Crystal record: TiPdIn (Cmcm)

This crystal was modelled from HfPdIn (Cmcm) by replacing Hf by Ti.

Method
The geometry is from r2SCAN (our DFT code, 500 eV cutoff) under symmetry constraints. Single-point runs followed with the hybrid HSE06 (our DFT code).

Computing times, on virtual CPUs of a shared AMD EPYC server
Method | k-points | One run
r2SCAN (our DFT code) | 9×9×9 | 86 s on 1 CPU
r2SCAN+D3(BJ)-ATM (our DFT code) | 9×9×9 | 68 s on 1 CPU
HSE06 (our DFT code) | 7×7×7 | 91 s on 8 CPUs
HISS (our DFT code) | 7×7×7 | 60 s on 8 CPUs
PBEsol+DMFT (w2dynamics) | 8×8×8 | not given
One run is the wall time to compute the 6-atom cell from scratch, at fixed geometry with those k-points, plus any analysis of its bands, orbitals and charges, which differs between methods. DMFT's k-points and times are for primitive cells, which can have fewer atoms, and one run covers its bands and all the iterations of its loop.

r2SCAN tends to overstate a metal's moments. The plasma energy is the unscreened one, from the bands' slopes on the Fermi surface, which was sampled on a fine grid of its own, and not on the k-mesh. It is not the plasmon's energy, which is shifted by transitions between bands. Among metals that have been measured, Drude fits to optical data mostly come within 10% of such values for simple and noble metals. They are up to about 40% lower for transition metals and their compounds, and lower still for strongly correlated ones. The mean over directions is a root mean square. HSE06 tends to make a metal's bands too wide and its moments too large, so a GGA is often nearer to measurement. Bulk TiPdIn was computed with parallel spins. At its relaxed geometry under PBEsol, one antiparallel start ends within 15 meV per magnetic atom, so the true order is left open. That test may not hold for r2SCAN, which finds much larger moments.

Structure
The crystal is orthorhombic (Cmcm). Its primitive cell in fractional coordinates:
a, b, c = 6.108, 6.108, 4.246 Å; α, β, γ = 90°, 90°, 138.92°
Pd 0.247 0.753 0.75
Pd 0.753 0.247 0.25
In 0.5932 0.4068 0.75
In 0.4068 0.5932 0.25
Ti 0.9085 0.0915 0.75
Ti 0.0915 0.9085 0.25

Properties
Property | Method and value
Formation energy (eV/atom) | r2SCAN gives −0.493
Spin moment per atom (μB) | r2SCAN gives 0.23, HSE06 gives 0.27
Volume per atom (Å³) | r2SCAN gives 17.35
Drude plasma energy (mean over directions), in eV | r2SCAN gives 3.21

It has no band gap in r2SCAN. It has none in HSE06 or HISS either. In Quantum ESPRESSO, PBEsol converged to another spin state. All-electron LDA in the program FLEUR disagrees on the spin moment per atom, giving 0.07 μB. Dynamical mean-field theory (PBEsol+DMFT in w2dynamics; U = 5.1 eV and J = 0.7 eV on Pd d; U = 3.7 eV and J = 0.57 eV on Ti d) describes the paramagnet at 600 K. Such results depend on U and J. The paramagnet is a Fermi liquid. It has a mass enhancement of 1.4 and no large unscreened d moment.

Stability
At 0 K, PBEsol in our DFT code finds no imaginary vibration at the zone centre.